Relaxed structures: Sn2SiGe3

In Sn2SiGe3, every Sn atom was replaced by Ti or Ta. Each began in the structure of Sn2SiGe3, and the atoms and the lattice relaxed within its symmetry.

Sn2SiGe3 (P3m1), relaxed in optB86b-vdW (VASP):
{"group": "P3m1", "cell": {"a": 4.237, "c": 10.43}, "sites": [["Ge", "1a", 0, 0, 0.0136], ["Ge", "1a", 0, 0, 0.2532], ["Ge", "1c", "2/3", "1/3", 0.6663], ["Si", "1b", "1/3", "2/3", 0.3219], ["Sn", "1b", "1/3", "2/3", 0.5735], ["Sn", "1c", "2/3", "1/3", 0.9215]]}

Sn2SiGe3 (P3m1), relaxed in HSE06 (our DFT code):
{"group": "P3m1", "cell": {"a": 4.198, "c": 10.32}, "sites": [["Ge", "1a", 0, 0, 0.0132], ["Ge", "1a", 0, 0, 0.2522], ["Ge", "1c", "2/3", "1/3", 0.6663], ["Si", "1b", "1/3", "2/3", 0.322], ["Sn", "1b", "1/3", "2/3", 0.5744], ["Sn", "1c", "2/3", "1/3", 0.9219]]}

Sn2SiGe3 (P3m1), relaxed in optB88-vdW (CP2K):
{"group": "P3m1", "cell": {"a": 4.273, "c": 10.507}, "sites": [["Ge", "1a", 0, 0, 0.0135], ["Ge", "1a", 0, 0, 0.2526], ["Ge", "1c", "2/3", "1/3", 0.6659], ["Si", "1b", "1/3", "2/3", 0.3221], ["Sn", "1b", "1/3", "2/3", 0.5736], ["Sn", "1c", "2/3", "1/3", 0.9222]]}

Ti2SiGe3 (P3m1), unstable to distortion according to a learned potential, relaxed in r2SCAN (our DFT code):
{"group": "P3m1", "cell": {"a": 3.981, "c": 10.366}, "sites": [["Ge", "1a", 0, 0, 0.0137], ["Ge", "1a", 0, 0, 0.2532], ["Ge", "1c", "2/3", "1/3", 0.6676], ["Si", "1b", "1/3", "2/3", 0.3276], ["Ti", "1b", "1/3", "2/3", 0.5756], ["Ti", "1c", "2/3", "1/3", 0.9122]]}

Ti2SiGe3 (P3m1), unstable to distortion according to a learned potential, relaxed in PBEsol (our DFT code):
{"group": "P3m1", "cell": {"a": 3.918, "c": 10.444}, "sites": [["Ge", "1a", 0, 0, 0.0158], ["Ge", "1a", 0, 0, 0.2529], ["Ge", "1c", "2/3", "1/3", 0.6694], ["Si", "1b", "1/3", "2/3", 0.3289], ["Ti", "1b", "1/3", "2/3", 0.573], ["Ti", "1c", "2/3", "1/3", 0.9099]]}

Ti2SiGe3 (P3m1), unstable to distortion according to a learned potential, relaxed in optB86b-vdW (VASP):
{"group": "P3m1", "cell": {"a": 3.973, "c": 10.483}, "sites": [["Ge", "1a", 0, 0, 0.0134], ["Ge", "1a", 0, 0, 0.2538], ["Ge", "1c", "2/3", "1/3", 0.6683], ["Si", "1b", "1/3", "2/3", 0.3302], ["Ti", "1b", "1/3", "2/3", 0.5742], ["Ti", "1c", "2/3", "1/3", 0.9101]]}

Ti2SiGe3 (P3m1), unstable to distortion according to a learned potential, relaxed in optPBE-vdW (VASP):
{"group": "P3m1", "cell": {"a": 4.014, "c": 10.473}, "sites": [["Ge", "1a", 0, 0, 0.0123], ["Ge", "1a", 0, 0, 0.2536], ["Ge", "1c", "2/3", "1/3", 0.6675], ["Si", "1b", "1/3", "2/3", 0.3296], ["Ti", "1b", "1/3", "2/3", 0.5759], ["Ti", "1c", "2/3", "1/3", 0.9111]]}

Ti2SiGe3 (P3m1), unstable to distortion according to a learned potential, relaxed in HSE06 (our DFT code):
{"group": "P3m1", "cell": {"a": 3.977, "c": 10.391}, "sites": [["Ge", "1a", 0, 0, 0.0145], ["Ge", "1a", 0, 0, 0.2536], ["Ge", "1c", "2/3", "1/3", 0.6675], ["Si", "1b", "1/3", "2/3", 0.3278], ["Ti", "1b", "1/3", "2/3", 0.5746], ["Ti", "1c", "2/3", "1/3", 0.9121]]}

Ti2SiGe3 (P3m1), unstable to distortion according to a learned potential, relaxed in optB88-vdW (CP2K):
{"group": "P3m1", "cell": {"a": 4.004, "c": 10.506}, "sites": [["Ge", "1a", 0, 0, 0.0124], ["Ge", "1a", 0, 0, 0.2542], ["Ge", "1c", "2/3", "1/3", 0.6677], ["Si", "1b", "1/3", "2/3", 0.3304], ["Ti", "1b", "1/3", "2/3", 0.5748], ["Ti", "1c", "2/3", "1/3", 0.9104]]}

Ta2SiGe3 (P3m1), unstable to distortion according to a learned potential, relaxed in PBEsol (our DFT code):
{"group": "P3m1", "cell": {"a": 3.738, "c": 11.082}, "sites": [["Ge", "1a", 0, 0, 0.025], ["Ge", "1a", 0, 0, 0.2491], ["Ge", "1c", "2/3", "1/3", 0.6778], ["Si", "1b", "1/3", "2/3", 0.3321], ["Ta", "1b", "1/3", "2/3", 0.561], ["Ta", "1c", "2/3", "1/3", 0.9049]]}

Ta2SiGe3 (P3m1), unstable to distortion according to a learned potential, relaxed in optB86b-vdW (VASP):
{"group": "P3m1", "cell": {"a": 3.799, "c": 11.12}, "sites": [["Ge", "1a", 0, 0, 0.0233], ["Ge", "1a", 0, 0, 0.2513], ["Ge", "1c", "2/3", "1/3", 0.6766], ["Si", "1b", "1/3", "2/3", 0.3322], ["Ta", "1b", "1/3", "2/3", 0.5613], ["Ta", "1c", "2/3", "1/3", 0.9053]]}

Ta2SiGe3 (P3m1), unstable to distortion according to a learned potential, relaxed in optPBE-vdW (VASP):
{"group": "P3m1", "cell": {"a": 3.864, "c": 11.021}, "sites": [["Ge", "1a", 0, 0, 0.0212], ["Ge", "1a", 0, 0, 0.253], ["Ge", "1c", "2/3", "1/3", 0.6747], ["Si", "1b", "1/3", "2/3", 0.3306], ["Ta", "1b", "1/3", "2/3", 0.5637], ["Ta", "1c", "2/3", "1/3", 0.9068]]}

Ta2SiGe3 (P3m1), unstable to distortion according to a learned potential, relaxed in HSE06 (our DFT code):
{"group": "P3m1", "cell": {"a": 3.822, "c": 10.937}, "sites": [["Ge", "1a", 0, 0, 0.0231], ["Ge", "1a", 0, 0, 0.2527], ["Ge", "1c", "2/3", "1/3", 0.6752], ["Si", "1b", "1/3", "2/3", 0.3288], ["Ta", "1b", "1/3", "2/3", 0.5637], ["Ta", "1c", "2/3", "1/3", 0.9065]]}

Ta2SiGe3 (P3m1), unstable to distortion according to a learned potential, relaxed in optB88-vdW (CP2K):
{"group": "P3m1", "cell": {"a": 3.868, "c": 11.023}, "sites": [["Ge", "1a", 0, 0, 0.0204], ["Ge", "1a", 0, 0, 0.2539], ["Ge", "1c", "2/3", "1/3", 0.6743], ["Si", "1b", "1/3", "2/3", 0.3311], ["Ta", "1b", "1/3", "2/3", 0.5634], ["Ta", "1c", "2/3", "1/3", 0.9069]]}

Ti2SiGe3 (P3m1), held on the lattice of Sn2SiGe3, relaxed in r2SCAN (our DFT code):
{"group": "P3m1", "cell": {"a": 4.199, "c": 10.317}, "sites": [["Ge", "1a", 0, 0, 0.0052], ["Ge", "1a", 0, 0, 0.2538], ["Ge", "1c", "2/3", "1/3", 0.6629], ["Si", "1b", "1/3", "2/3", 0.33], ["Ti", "1b", "1/3", "2/3", 0.5839], ["Ti", "1c", "2/3", "1/3", 0.9141]]}

Ti2SiGe3 (P3m1), held on the lattice of Sn2SiGe3, relaxed in PBEsol (our DFT code):
{"group": "P3m1", "cell": {"a": 4.189, "c": 10.304}, "sites": [["Ge", "1a", 0, 0, 0.0041], ["Ge", "1a", 0, 0, 0.2551], ["Ge", "1c", "2/3", "1/3", 0.6618], ["Si", "1b", "1/3", "2/3", 0.3319], ["Ti", "1b", "1/3", "2/3", 0.5849], ["Ti", "1c", "2/3", "1/3", 0.9121]]}

Ti2SiGe3 (P3m1), held on the lattice of Sn2SiGe3, relaxed in optB86b-vdW (VASP):
{"group": "P3m1", "cell": {"a": 4.237, "c": 10.43}, "sites": [["Ge", "1a", 0, 0, 0.0025], ["Ge", "1a", 0, 0, 0.2556], ["Ge", "1c", "2/3", "1/3", 0.6618], ["Si", "1b", "1/3", "2/3", 0.3335], ["Ti", "1b", "1/3", "2/3", 0.5848], ["Ti", "1c", "2/3", "1/3", 0.9119]]}

Ti2SiGe3 (P3m1), held on the lattice of Sn2SiGe3, relaxed in optPBE-vdW (VASP):
{"group": "P3m1", "cell": {"a": 4.264, "c": 10.491}, "sites": [["Ge", "1a", 0, 0, 0.0024], ["Ge", "1a", 0, 0, 0.2545], ["Ge", "1c", "2/3", "1/3", 0.6624], ["Si", "1b", "1/3", "2/3", 0.3329], ["Ti", "1b", "1/3", "2/3", 0.585], ["Ti", "1c", "2/3", "1/3", 0.9128]]}

Ti2SiGe3 (P3m1), held on the lattice of Sn2SiGe3, relaxed in HSE06 (our DFT code):
{"group": "P3m1", "cell": {"a": 4.198, "c": 10.32}, "sites": [["Ge", "1a", 0, 0, 0.0058], ["Ge", "1a", 0, 0, 0.2546], ["Ge", "1c", "2/3", "1/3", 0.6626], ["Si", "1b", "1/3", "2/3", 0.33], ["Ti", "1b", "1/3", "2/3", 0.5831], ["Ti", "1c", "2/3", "1/3", 0.914]]}

Ti2SiGe3 (P3m1), held on the lattice of Sn2SiGe3, relaxed in optB88-vdW (CP2K):
{"group": "P3m1", "cell": {"a": 4.273, "c": 10.508}, "sites": [["Ge", "1a", 0, 0, 0.001], ["Ge", "1a", 0, 0, 0.2557], ["Ge", "1c", "2/3", "1/3", 0.662], ["Si", "1b", "1/3", "2/3", 0.3345], ["Ti", "1b", "1/3", "2/3", 0.585], ["Ti", "1c", "2/3", "1/3", 0.9119]]}
